Relaxed structures: HfTiO4

One point defect at a time was put into HfTiO4: Hf vacancy; Ti-on-Hf antisite; Hf interstitial. The perfect cell has 24 atoms. Its lattice was held, and the atoms relaxed.

A neutral Hf vacancy in HfTiO4 (Pmc21), 24-atom cell, relaxed in r2SCAN (VASP):
23
Lattice="-3.8633 0 -6.1474 3.8633 0 -6.1474 0 -9.3015 0" pbc="T T T"
O 0.005 -6.21 -12.112
O -0.008 -9.296 -10.906
Ti 0.113 -1.04 -9.254
O -0.129 -2.838 -8.789
O 1.932 -5.589 -8.484
O -1.932 -5.066 -8.092
O 1.932 -4.308 -8.067
O 0.051 -0.037 -7.729
O -1.932 -7.856 -6.516
Hf -1.932 -5.927 -6.425
O 1.932 -7.767 -6.297
Hf 1.932 -5.673 -6.339
Ti 0.06 -8.347 -6.221
Ti 3.803 -8.347 -6.221
O -0.005 -6.21 -5.964
O 1.932 -4.302 -4.967
O 0.008 -9.296 -4.758
O 1.932 -1.377 -3.45
O -1.932 -1.216 -3.323
Hf 1.932 -3.494 -3.204
Ti -0.113 -1.04 -3.107
O 0.129 -2.838 -2.642
O -0.051 -0.037 -1.582

A neutral Hf vacancy in HfTiO4 (Pmc21), 24-atom cell, relaxed in PBEsol (VASP):
23
Lattice="-3.8495 0 -6.1309 3.8495 0 -6.1309 0 -9.2954 0" pbc="T T T"
O 0.004 -6.218 -12.052
O -0.015 -9.294 -10.889
Ti 0.107 -1.038 -9.237
O -0.125 -2.824 -8.762
O 1.925 -5.582 -8.452
O -1.925 -5.052 -8.055
O 1.925 -4.306 -8.015
O 0.051 -0.042 -7.714
O -1.925 -7.854 -6.524
Hf -1.925 -5.929 -6.394
O 1.925 -7.77 -6.297
Hf 1.925 -5.675 -6.316
Ti 0.061 -8.339 -6.213
Ti 3.789 -8.339 -6.213
O -0.004 -6.218 -5.921
O 1.925 -4.296 -4.948
O 0.015 -9.294 -4.758
O 1.925 -1.371 -3.453
O -1.925 -1.208 -3.339
Hf 1.925 -3.486 -3.19
Ti -0.107 -1.038 -3.106
O 0.125 -2.824 -2.631
O -0.051 -0.042 -1.583

A neutral Ti-on-Hf antisite in HfTiO4 (Pmc21), 24-atom cell, relaxed in r2SCAN (VASP):
24
Lattice="-3.8633 0 -6.1474 3.8633 0 -6.1474 0 -9.3015 0" pbc="T T T"
O -0.001 -6.352 -12.272
O -0.012 -0.02 -10.768
Hf -1.932 -3.537 -9.216
Ti 1.932 -3.474 -9.217
O 0.041 -2.971 -9.206
Ti 0.009 -1.003 -9.226
O 1.932 -4.563 -7.773
O -0.012 -0.025 -7.687
O -1.932 -4.657 -7.64
Ti 0 -8.347 -6.152
O 1.932 -7.883 -6.204
Hf 1.932 -5.752 -6.221
O -1.932 -7.883 -6.123
O 0.001 -6.352 -6.124
Hf -1.932 -5.753 -6.063
O 1.932 -4.642 -4.652
O 0.012 -0.02 -4.62
O -1.932 -4.548 -4.519
O -0.041 -2.971 -3.058
O -1.932 -1.442 -3.088
O 1.932 -1.446 -3.087
Ti -0.009 -1.003 -3.078
O 0.012 -0.025 -1.54
Ti 0 -8.347 -0.004

A neutral Ti-on-Hf antisite in HfTiO4 (Pmc21), 24-atom cell, relaxed in PBEsol (VASP):
24
Lattice="-3.8495 0 -6.1309 3.8495 0 -6.1309 0 -9.2954 0" pbc="T T T"
O -0.002 -6.353 -12.222
O -0.012 -0.023 -10.741
Hf -1.925 -3.531 -9.192
Ti 1.925 -3.471 -9.192
O 0.043 -2.967 -9.173
Ti 0.011 -1.003 -9.2
O 1.925 -4.569 -7.763
O -0.012 -0.025 -7.667
O -1.925 -4.662 -7.624
O 1.925 -7.879 -6.195
Hf 1.925 -5.75 -6.207
Ti 0 -8.342 -6.135
O -1.925 -7.878 -6.114
O 0.002 -6.353 -6.091
Hf -1.925 -5.751 -6.045
O 1.925 -4.625 -4.648
O 0.012 -0.023 -4.61
O -1.925 -4.536 -4.509
O -1.925 -1.437 -3.082
O 1.925 -1.442 -3.08
Ti -0.011 -1.003 -3.069
O -0.043 -2.967 -3.042
O 0.012 -0.025 -1.536
Ti 0 -8.342 -0.004
